Relaxed structures: In2Ga3P4As

Films of In2Ga3P4As with (100) faces were cut to different thicknesses. Each has the bulk's composition, and bare surfaces. Indices refer to the conventional cell of the ordered crystal (Imm2). On the tetragonal axes of the simpler crystal in which P and As aren't told apart, (100) is of the type {100}. The in-plane lattice was held at the bulk's, and all atoms relaxed.

In2Ga3P4As (Imm2), relaxed in PBEsol:
{"group": "Imm2", "cell": {"a": 3.995, "b": 3.995, "c": 28.384}, "sites": [["As", "2b", 0, 0.5, 0.1469], ["Ga", "2a", 0, 0, 0.0047], ["Ga", "2a", 0, 0, 0.1967], ["Ga", "2a", 0, 0, 0.5972], ["In", "2a", 0, 0, 0.4046], ["In", "2a", 0, 0, 0.7969], ["P", "2b", 0, 0.5, 0.3508], ["P", "2b", 0, 0.5, 0.551], ["P", "2b", 0, 0.5, 0.7425], ["P", "2b", 0, 0.5, 0.9589]]}

The (100) surface of In2Ga3P4As (Imm2), 4.0 Å film, relaxed in PBEsol:
20
Lattice="28.3839 0 0 0 3.9954 0 0 0 14.9974" pbc="T T F"
As 18.764 0 6.058
P 24.185 0 6.149
P 7.041 0 6.198
P 13.117 0 6.438
P 1.823 0 6.56
Ga 19.646 1.998 7.147
In 25.316 1.998 7.101
In 8.138 1.998 7.205
Ga 14.081 1.998 7.227
Ga 2.712 1.998 7.438
Ga 16.904 0 7.559
In 22.33 0 7.793
Ga 28.273 0 7.77
Ga 5.454 0 7.85
In 11.124 0 7.897
P 16.015 1.998 8.437
P 27.309 1.998 8.559
P 9.993 1.998 8.848
P 21.233 1.998 8.799
As 4.572 1.998 8.939

The (100) surface of In2Ga3P4As (Imm2), 6.0 Å film, relaxed in PBEsol:
30
Lattice="28.3839 0 0 0 3.9954 0 0 0 16.9948" pbc="T T F"
P 24.075 0 6.188
P 6.873 0 6.317
P 13.055 0 6.252
As 18.355 0 6.26
P 1.391 0 6.367
In 8.264 1.998 6.819
In 25.427 1.998 6.787
Ga 2.534 1.998 6.886
Ga 14.146 1.998 6.88
Ga 19.574 1.998 6.902
Ga 0.286 0 8.497
Ga 5.864 0 8.497
In 11.758 0 8.497
Ga 17.231 0 8.497
In 22.888 0 8.497
As 4.388 1.998 8.497
P 10.18 1.998 8.497
P 15.868 1.998 8.497
P 21.301 1.998 8.497
P 27.319 1.998 8.497
Ga 2.534 1.998 10.109
Ga 14.146 1.998 10.115
Ga 19.574 1.998 10.093
In 8.264 1.998 10.176
In 25.427 1.998 10.208
P 1.391 0 10.628
P 6.873 0 10.678
P 13.055 0 10.743
As 18.355 0 10.735
P 24.075 0 10.807

The (100) surface of In2Ga3P4As (Imm2), 8.0 Å film, relaxed in PBEsol:
40
Lattice="28.3839 0 0 0 3.9954 0 0 0 18.9923" pbc="T T F"
P 6.821 0 6.088
P 13.214 0 6.119
P 24.034 0 6.335
P 1.244 0 6.379
As 18.467 0 6.419
In 8.146 1.998 6.751
Ga 2.373 1.998 6.922
Ga 14.201 1.998 6.911
In 25.336 1.998 7.053
Ga 19.587 1.998 7.23
In 11.656 0 8.139
Ga 5.712 0 8.169
P 10.112 1.998 8.297
As 4.291 1.998 8.384
Ga 0.171 0 8.485
Ga 17.146 0 8.501
In 22.805 0 8.564
P 15.817 1.998 8.593
P 27.248 1.998 8.667
P 21.264 1.998 8.839
P 7.072 0 10.154
P 13.056 0 10.325
P 1.625 0 10.399
In 8.613 1.998 10.428
Ga 2.954 1.998 10.491
Ga 14.363 1.998 10.507
As 18.483 0 10.609
P 24.304 0 10.696
Ga 19.904 1.998 10.823
In 25.848 1.998 10.854
Ga 5.395 0 11.762
In 11.144 0 11.94
Ga 0.009 0 12.081
Ga 16.565 0 12.07
In 22.338 0 12.241
As 4.275 1.998 12.574
P 15.436 1.998 12.613
P 9.842 1.998 12.657
P 21.013 1.998 12.904
P 27.406 1.998 12.873
